Relaxed structures from a DFT study of Ni on Ga's site in GaN (P63mc); neutral

They can include metastable forms, forms that only their symmetry keeps from distorting, and reference structures, such as a clean host or a free molecule. Many lattices were held, and may come from another functional.

A supercell with the defect (35 Ga, 36 N and 1 Ni atoms, net moment 3 μB), relaxed in r2SCAN:
72
Lattice="9.567 0 0 4.7835 8.2853 0 0 0 10.3854" pbc="T T T"
Ga 3.187 1.849 0.004
Ga 6.386 1.849 0.004
Ga 4.786 4.605 0.002
Ga 7.973 4.599 0.004
Ga 11.166 4.599 0.004
Ga 6.374 7.369 0.004
Ga 9.57 7.367 0.001
Ga 12.765 7.369 0.004
N 9.564 1.839 1.948
N 3.188 1.84 1.958
N 6.373 1.84 1.957
N 4.781 4.6 1.958
N 7.968 4.602 1.958
N 11.161 4.602 1.957
N 6.375 7.36 1.957
N 9.564 7.362 1.957
N 12.753 7.36 1.957
Ga 1.591 0.919 2.585
Ga 4.781 0.918 2.597
Ga 7.971 0.919 2.585
Ga 3.186 3.68 2.598
Ga 6.375 3.68 2.598
Ga 9.564 3.679 2.586
Ga 4.781 6.442 2.598
Ga 7.97 6.442 2.597
Ga 11.158 6.442 2.597
N 1.597 0.923 4.547
N 7.975 0.923 4.547
N 9.57 3.685 4.547
N 4.786 0.923 4.554
N 3.192 3.685 4.554
N 6.381 3.684 4.554
N 4.786 6.446 4.554
N 7.975 6.446 4.554
N 11.164 6.446 4.554
Ga 3.19 1.843 5.192
Ga 6.382 1.843 5.192
Ga 9.57 1.843 5.185
Ga 4.786 4.605 5.194
Ga 7.976 4.605 5.192
Ga 11.163 4.605 5.192
Ga 6.381 7.368 5.192
Ga 9.57 7.367 5.195
Ga 12.759 7.368 5.192
N 3.185 1.838 7.15
N 6.377 1.838 7.15
N 9.564 1.839 7.14
N 4.781 4.6 7.15
N 7.971 4.6 7.15
N 6.375 7.364 7.15
N 12.754 7.363 7.15
N 11.158 4.6 7.15
N 9.564 7.362 7.151
Ga 1.586 0.922 7.791
Ga 4.781 0.919 7.79
Ga 7.975 0.921 7.791
Ga 3.186 3.68 7.789
Ga 6.376 3.68 7.789
Ga 9.564 3.674 7.791
Ga 4.781 6.442 7.789
Ga 7.969 6.442 7.79
Ga 11.159 6.442 7.79
N 1.595 0.924 9.747
N 4.786 0.925 9.747
N 7.977 0.924 9.747
N 3.193 3.686 9.745
N 6.379 3.686 9.745
N 9.57 3.682 9.747
N 4.786 6.445 9.745
N 7.974 6.446 9.747
N 11.165 6.446 9.747
Ni 9.569 1.844 10.381

A supercell with the defect (95 Ga, 96 N and 1 Ni atoms, net moment 3 μB), relaxed in r2SCAN:
192
Lattice="12.756 0 0 6.378 11.047 0 0 0 15.5782" pbc="T T T"
Ga 3.183 1.847 0.004
Ga 6.378 1.843 0.001
Ga 9.573 1.847 0.004
Ga 4.785 4.604 0.001
Ga 7.973 4.604 0.001
Ga 11.162 4.596 0.003
Ga 14.352 4.595 0.004
Ga 6.379 7.365 0.001
Ga 9.567 7.365 0.001
Ga 12.756 7.363 0
Ga 15.946 7.364 0.001
Ga 7.967 10.13 0.003
Ga 11.161 10.127 0
Ga 14.352 10.127 0.001
Ga 17.547 10.129 0.004
N 12.755 1.84 1.948
N 3.19 1.842 1.958
N 6.377 1.841 1.957
N 9.564 1.842 1.958
N 4.783 4.603 1.957
N 7.972 4.603 1.957
N 11.159 4.604 1.957
N 14.352 4.604 1.957
N 6.377 7.364 1.957
N 9.566 7.364 1.957
N 12.755 7.364 1.957
N 15.944 7.364 1.957
N 7.972 10.124 1.957
N 11.161 10.126 1.957
N 14.35 10.126 1.957
N 17.538 10.123 1.957
Ga 1.592 0.921 2.586
Ga 4.783 0.92 2.597
Ga 7.971 0.92 2.597
Ga 11.161 0.921 2.586
Ga 3.189 3.682 2.598
Ga 6.377 3.682 2.597
Ga 9.566 3.682 2.597
Ga 12.755 3.68 2.586
Ga 4.783 6.444 2.597
Ga 7.972 6.444 2.597
Ga 11.161 6.444 2.596
Ga 14.35 6.444 2.597
Ga 6.378 9.205 2.597
Ga 9.567 9.205 2.597
Ga 12.755 9.205 2.597
Ga 15.944 9.205 2.597
N 1.595 0.921 4.547
N 11.162 0.921 4.548
N 12.757 3.683 4.547
N 4.785 0.921 4.553
N 7.973 0.921 4.553
N 3.19 3.683 4.553
N 6.379 3.683 4.554
N 9.567 3.683 4.553
N 4.784 6.445 4.554
N 7.973 6.445 4.554
N 11.162 6.445 4.553
N 14.351 6.445 4.553
N 6.379 9.206 4.553
N 9.568 9.206 4.553
N 12.757 9.206 4.553
N 15.945 9.206 4.553
Ga 3.189 1.842 5.19
Ga 6.379 1.842 5.193
Ga 9.568 1.842 5.191
Ga 12.757 1.842 5.188
Ga 4.784 4.604 5.194
Ga 7.973 4.604 5.193
Ga 11.163 4.603 5.19
Ga 14.351 4.603 5.19
Ga 6.379 7.365 5.194
Ga 9.568 7.365 5.193
Ga 12.757 7.365 5.193
Ga 15.946 7.365 5.193
Ga 7.973 10.128 5.19
Ga 11.162 10.127 5.193
Ga 14.351 10.127 5.193
Ga 17.54 10.128 5.191
N 3.188 1.84 7.147
N 6.377 1.841 7.15
N 9.566 1.84 7.148
N 12.755 1.841 7.146
N 4.783 4.602 7.15
N 7.972 4.602 7.15
N 11.161 4.602 7.147
N 14.35 4.602 7.147
N 9.566 7.364 7.15
N 12.755 7.364 7.15
N 15.944 7.364 7.15
N 7.972 10.126 7.147
N 11.161 10.126 7.15
N 14.35 10.126 7.15
N 17.539 10.126 7.148
N 6.377 7.364 7.15
Ga 1.594 0.92 7.787
Ga 4.782 0.92 7.789
Ga 7.972 0.92 7.789
Ga 11.161 0.92 7.787
Ga 3.188 3.682 7.788
Ga 6.377 3.682 7.79
Ga 9.567 3.682 7.788
Ga 12.755 3.682 7.787
Ga 4.783 6.444 7.79
Ga 7.972 6.444 7.79
Ga 11.161 6.443 7.789
Ga 14.35 6.443 7.789
Ga 6.377 9.206 7.788
Ga 9.566 9.206 7.789
Ga 12.755 9.205 7.79
Ga 15.945 9.206 7.789
N 1.596 0.921 9.743
N 4.784 0.921 9.746
N 7.973 0.921 9.746
N 11.162 0.921 9.743
N 3.19 3.683 9.745
N 6.379 3.683 9.746
N 9.568 3.683 9.745
N 12.757 3.683 9.743
N 4.784 6.445 9.746
N 7.974 6.445 9.746
N 11.162 6.444 9.746
N 14.351 6.444 9.746
N 6.379 9.207 9.745
N 9.567 9.207 9.746
N 12.757 9.206 9.747
N 15.946 9.207 9.746
Ga 3.189 1.842 10.386
Ga 6.379 1.842 10.386
Ga 9.569 1.842 10.386
Ga 12.757 1.842 10.381
Ga 4.784 4.603 10.385
Ga 7.974 4.604 10.386
Ga 11.163 4.603 10.386
Ga 14.351 4.603 10.386
Ga 6.379 7.366 10.386
Ga 9.568 7.365 10.386
Ga 12.757 7.365 10.386
Ga 15.946 7.365 10.386
Ga 7.973 10.128 10.386
Ga 11.162 10.127 10.386
Ga 14.351 10.127 10.386
Ga 17.541 10.128 10.386
N 3.186 1.841 12.343
N 6.377 1.84 12.343
N 9.568 1.84 12.343
N 12.755 1.84 12.334
N 4.783 4.602 12.342
N 7.972 4.602 12.342
N 11.162 4.6 12.343
N 14.349 4.601 12.343
N 6.377 7.364 12.342
N 9.567 7.364 12.343
N 12.755 7.364 12.343
N 15.944 7.364 12.343
N 7.971 10.128 12.343
N 11.16 10.126 12.343
N 14.35 10.126 12.343
N 17.539 10.127 12.343
Ga 1.588 0.924 12.985
Ga 4.781 0.92 12.982
Ga 7.973 0.92 12.982
Ga 11.166 0.923 12.984
Ga 3.188 3.682 12.982
Ga 6.377 3.682 12.982
Ga 9.566 3.682 12.982
Ga 12.756 3.675 12.985
Ga 4.783 6.444 12.982
Ga 7.972 6.444 12.982
Ga 11.161 6.442 12.983
Ga 14.349 6.442 12.983
Ga 6.377 9.205 12.982
Ga 9.565 9.206 12.983
Ga 12.755 9.205 12.982
Ga 15.945 9.206 12.983
N 1.592 0.924 14.94
N 4.781 0.922 14.939
N 7.975 0.922 14.939
N 11.163 0.922 14.94
N 3.192 3.684 14.938
N 6.379 3.683 14.939
N 9.566 3.684 14.938
N 12.758 3.678 14.94
N 4.785 6.445 14.939
N 7.973 6.445 14.938
N 11.162 6.441 14.939
N 14.351 6.441 14.939
N 6.379 9.205 14.938
N 9.565 9.208 14.94
N 12.757 9.206 14.939
N 15.948 9.207 14.94
Ni 12.754 1.84 15.574

A supercell with the defect (35 Ga, 36 N and 1 Ni atoms, net moment 3 μB), relaxed in HSE06 with r2SCAN's correction to the forces for the k-mesh:
72
Lattice="9.5511 0 0 4.7755 8.2715 0 0 0 10.3603" pbc="T T T"
Ga 3.182 1.845 0.003
Ga 6.373 1.845 0.003
Ga 4.778 4.597 0.001
Ga 7.959 4.592 0.003
Ga 11.148 4.592 0.003
Ga 6.364 7.355 0.003
Ga 9.553 7.355 0
Ga 12.743 7.355 0.003
N 9.548 1.836 1.942
N 3.183 1.837 1.954
N 6.363 1.837 1.954
N 4.773 4.593 1.954
N 7.955 4.594 1.954
N 11.142 4.594 1.954
N 6.365 7.348 1.954
N 9.548 7.35 1.954
N 12.732 7.348 1.954
Ga 1.589 0.917 2.579
Ga 4.773 0.917 2.59
Ga 7.957 0.917 2.579
Ga 3.181 3.674 2.591
Ga 6.365 3.674 2.591
Ga 9.549 3.673 2.579
Ga 4.773 6.431 2.591
Ga 7.957 6.431 2.59
Ga 11.14 6.431 2.59
N 1.595 0.921 4.537
N 4.778 0.921 4.544
N 7.962 0.921 4.537
N 3.186 3.679 4.544
N 6.37 3.679 4.544
N 9.554 3.679 4.537
N 4.778 6.436 4.544
N 7.962 6.436 4.544
N 11.146 6.436 4.544
Ga 3.185 1.84 5.179
Ga 6.371 1.84 5.179
Ga 9.553 1.84 5.172
Ga 4.778 4.597 5.181
Ga 7.963 4.597 5.179
Ga 11.144 4.597 5.179
Ga 6.37 7.356 5.179
Ga 9.553 7.355 5.181
Ga 12.737 7.356 5.179
N 3.18 1.835 7.134
N 6.366 1.835 7.134
N 9.548 1.836 7.124
N 4.773 4.593 7.133
N 7.958 4.592 7.134
N 11.139 4.592 7.134
N 9.548 7.35 7.135
N 6.365 7.351 7.134
N 12.732 7.351 7.134
Ga 1.584 0.92 7.77
Ga 4.773 0.917 7.771
Ga 7.962 0.92 7.77
Ga 3.181 3.674 7.769
Ga 6.365 3.674 7.769
Ga 9.549 3.668 7.77
Ga 4.773 6.432 7.769
Ga 7.957 6.431 7.771
Ga 11.141 6.431 7.771
N 1.591 0.923 9.724
N 4.778 0.923 9.725
N 7.965 0.923 9.724
N 3.188 3.679 9.723
N 6.369 3.679 9.723
N 9.554 3.675 9.724
N 4.778 6.434 9.723
N 7.961 6.435 9.725
N 11.147 6.435 9.725
Ni 9.553 1.84 10.353

A supercell with the defect (35 Ga, 36 N and 1 Ni atoms, net moment 3 μB), relaxed in PBEsol with r2SCAN's correction to the forces for the k-mesh:
72
Lattice="9.5416 0 0 4.7708 8.2633 0 0 0 10.3637" pbc="T T T"
Ga 3.177 1.845 0.005
Ga 6.371 1.844 0.004
Ga 4.774 4.594 0.002
Ga 7.953 4.585 0.004
Ga 11.136 4.584 0.004
Ga 9.544 7.348 0.001
Ga 6.356 7.352 0.004
Ga 12.732 7.351 0.004
N 9.539 1.833 1.94
N 3.18 1.834 1.953
N 6.356 1.835 1.953
N 4.768 4.588 1.954
N 7.947 4.589 1.953
N 11.131 4.589 1.953
N 6.358 7.34 1.953
N 9.539 7.342 1.953
N 12.719 7.34 1.953
Ga 1.586 0.916 2.578
Ga 4.768 0.915 2.592
Ga 7.949 0.916 2.578
Ga 3.178 3.67 2.594
Ga 6.359 3.67 2.593
Ga 9.539 3.668 2.578
Ga 4.768 6.425 2.593
Ga 7.949 6.425 2.592
Ga 11.128 6.425 2.592
N 1.594 0.92 4.536
N 4.774 0.921 4.544
N 7.954 0.92 4.536
N 3.184 3.675 4.545
N 6.364 3.675 4.545
N 9.545 3.675 4.536
N 4.774 6.43 4.545
N 7.955 6.43 4.544
N 11.135 6.43 4.544
Ga 3.182 1.838 5.182
Ga 6.365 1.838 5.182
Ga 9.544 1.839 5.173
Ga 4.774 4.593 5.184
Ga 7.955 4.593 5.182
Ga 11.133 4.592 5.182
Ga 6.364 7.349 5.182
Ga 9.544 7.348 5.184
Ga 12.725 7.349 5.181
N 3.176 1.833 7.135
N 6.36 1.833 7.135
N 9.538 1.833 7.122
N 4.768 4.588 7.134
N 7.95 4.587 7.135
N 11.128 4.587 7.135
N 6.358 7.344 7.135
N 9.539 7.342 7.136
N 12.719 7.344 7.134
Ga 1.58 0.92 7.777
Ga 4.768 0.916 7.775
Ga 7.955 0.919 7.777
Ga 3.177 3.67 7.773
Ga 6.358 3.67 7.774
Ga 9.539 3.662 7.776
Ga 4.768 6.425 7.773
Ga 7.948 6.425 7.775
Ga 11.129 6.424 7.775
N 1.588 0.925 9.727
N 4.774 0.922 9.727
N 7.959 0.923 9.727
N 3.186 3.676 9.724
N 6.363 3.676 9.724
N 9.545 3.669 9.726
N 4.774 6.428 9.725
N 7.953 6.429 9.727
N 11.136 6.428 9.727
Ni 9.544 1.839 10.361
